Relaxed structures: ScTi2Ru3

Films of ScTi2Ru3 were cut with (110) or (101) faces. Each has the bulk's composition, and bare surfaces. Indices refer to the conventional cell of the ordered crystal (P4/mmm). On the cubic axes of the simpler crystal in which Sc and Ti aren't told apart, (110) is of the type {110} and (101) is of the type {310}. The in-plane lattice was held at the bulk's, and all atoms relaxed.

ScTi2Ru3 (P4/mmm), relaxed in r2SCAN+SOC:
{"group": "P4/mmm", "cell": {"a": 3.097, "c": 9.403}, "sites": [["Ru", "1d", 0.5, 0.5, 0.5], ["Ru", "2h", 0.5, 0.5, 0.1807], ["Sc", "1a", 0, 0, 0], ["Ti", "2g", 0, 0, 0.3352]]}

The (110) surface of ScTi2Ru3 (P4/mmm), 8.7 Å film, relaxed in r2SCAN:
24
Lattice="9.4035 0 0 0 4.3788 0 0 0 19.5224" pbc="T T F"
Sc 0 2.189 6.3
Ru 1.74 0 6.556
Ru 7.663 0 6.556
Ti 3.169 2.189 6.594
Ti 6.235 2.189 6.594
Ru 4.702 0 6.66
Sc 0 0 8.613
Ti 3.129 0 8.667
Ti 6.275 0 8.667
Ru 1.661 2.189 8.652
Ru 4.702 2.189 8.69
Ru 7.742 2.189 8.652
Ru 4.702 0 10.832
Ru 1.661 0 10.87
Ru 7.742 0 10.87
Sc 0 2.189 10.91
Ti 3.129 2.189 10.855
Ti 6.275 2.189 10.855
Ti 3.169 0 12.928
Ti 6.235 0 12.928
Ru 4.702 2.189 12.862
Ru 1.74 2.189 12.967
Ru 7.663 2.189 12.967
Sc 0 0 13.223

The (110) surface of ScTi2Ru3 (P4/mmm), 8.7 Å film, relaxed in PBEsol:
24
Lattice="9.3325 0 0 0 4.3486 0 0 0 19.5224" pbc="T T F"
Sc 0 2.174 6.316
Ru 1.722 0 6.585
Ru 7.611 0 6.585
Ti 3.142 2.174 6.612
Ti 6.19 2.174 6.612
Ru 4.666 0 6.678
Sc 0 0 8.621
Ti 3.103 0 8.674
Ti 6.23 0 8.674
Ru 1.642 2.174 8.659
Ru 4.666 2.174 8.695
Ru 7.69 2.174 8.659
Ru 4.666 0 10.827
Ti 3.103 2.174 10.848
Ti 6.23 2.174 10.848
Ru 1.642 0 10.863
Ru 7.69 0 10.863
Sc 0 2.174 10.901
Ru 4.666 2.174 12.844
Ti 3.142 0 12.91
Ti 6.19 0 12.91
Ru 1.722 2.174 12.937
Ru 7.611 2.174 12.937
Sc 0 0 13.207

The (110) surface of ScTi2Ru3 (P4/mmm), 8.7 Å film, relaxed in r2SCAN+SOC:
24
Lattice="9.403 0 0 0 4.3796 0 0 0 19.5224" pbc="T T F"
Sc 0 2.19 6.3
Ru 1.74 0 6.555
Ru 7.663 0 6.555
Ti 3.169 2.19 6.594
Ti 6.234 2.19 6.594
Ru 4.702 0 6.66
Sc 0 0 8.613
Ti 3.129 0 8.667
Ti 6.274 0 8.667
Ru 1.661 2.19 8.652
Ru 4.702 2.19 8.69
Ru 7.742 2.19 8.652
Ru 4.702 0 10.833
Ru 1.661 0 10.87
Ru 7.742 0 10.87
Sc 0 2.19 10.91
Ti 3.129 2.19 10.855
Ti 6.274 2.19 10.855
Ti 3.169 0 12.928
Ti 6.234 0 12.928
Ru 4.702 2.19 12.863
Ru 1.74 2.19 12.967
Ru 7.663 2.19 12.967
Sc 0 0 13.222

The (101) surface of ScTi2Ru3 (P4/mmm), 11.7 Å film, relaxed in r2SCAN:
24
Lattice="9.9002 0 0 0 3.0963 0 0 0 23.7181" pbc="T T F"
Ti 5.766 0 6.68
Ru 1.369 1.548 6.724
Sc 9.069 0 7.3
Ru 4.083 1.548 7.535
Ru 6.911 1.548 8.305
Ti 2.032 0 8.468
Ru 0.143 1.548 9.401
Ti 4.974 0 9.482
Sc 7.979 0 10.341
Ru 3.016 1.548 10.436
Ru 5.892 1.548 11.35
Ti 1.042 0 11.351
Ti 4.01 0 12.367
Ru 9.06 1.548 12.368
Ru 2.036 1.548 13.282
Sc 6.973 0 13.377
Ti 0.077 0 14.236
Ru 4.909 1.548 14.317
Ti 3.02 0 15.25
Ru 8.042 1.548 15.413
Ru 0.969 1.548 16.183
Sc 5.883 0 16.419
Ti 9.187 0 17.038
Ru 3.683 1.548 16.994

The (101) surface of ScTi2Ru3 (P4/mmm), 11.7 Å film, relaxed in PBEsol:
24
Lattice="9.8261 0 0 0 3.0749 0 0 0 23.7181" pbc="T T F"
Ti 5.723 0 6.707
Ru 1.358 1.537 6.767
Sc 9 0 7.317
Ru 4.049 1.537 7.557
Ru 6.863 1.537 8.337
Ti 2.019 0 8.497
Ru 0.134 1.537 9.415
Ti 4.941 0 9.498
Sc 7.921 0 10.35
Ru 2.995 1.537 10.447
Ti 1.034 0 11.354
Ru 5.853 1.537 11.356
Ti 3.98 0 12.364
Ru 8.987 1.537 12.362
Ru 2.019 1.537 13.271
Sc 6.919 0 13.368
Ti 0.073 0 14.22
Ru 4.88 1.537 14.303
Ti 2.995 0 15.221
Ru 7.977 1.537 15.381
Ru 0.965 1.537 16.162
Sc 5.84 0 16.401
Ti 9.118 0 17.011
Ru 3.656 1.537 16.951

The (101) surface of ScTi2Ru3 (P4/mmm), 11.7 Å film, relaxed in r2SCAN+SOC:
24
Lattice="9.8999 0 0 0 3.0969 0 0 0 23.7181" pbc="T T F"
Ti 5.764 0 6.679
Ru 1.369 1.548 6.723
Sc 9.068 0 7.299
Ru 4.082 1.548 7.536
Ru 6.91 1.548 8.304
Ti 2.032 0 8.468
Ru 0.142 1.548 9.4
Ti 4.974 0 9.482
Sc 7.979 0 10.341
Ru 3.016 1.548 10.436
Ti 1.042 0 11.351
Ru 5.892 1.548 11.35
Ti 4.01 0 12.367
Ru 9.06 1.548 12.368
Ru 2.036 1.548 13.282
Sc 6.973 0 13.377
Ti 0.077 0 14.236
Ru 4.909 1.548 14.318
Ti 3.02 0 15.25
Ru 8.042 1.548 15.414
Ru 0.97 1.548 16.182
Sc 5.883 0 16.419
Ti 9.187 0 17.039
Ru 3.682 1.548 16.995
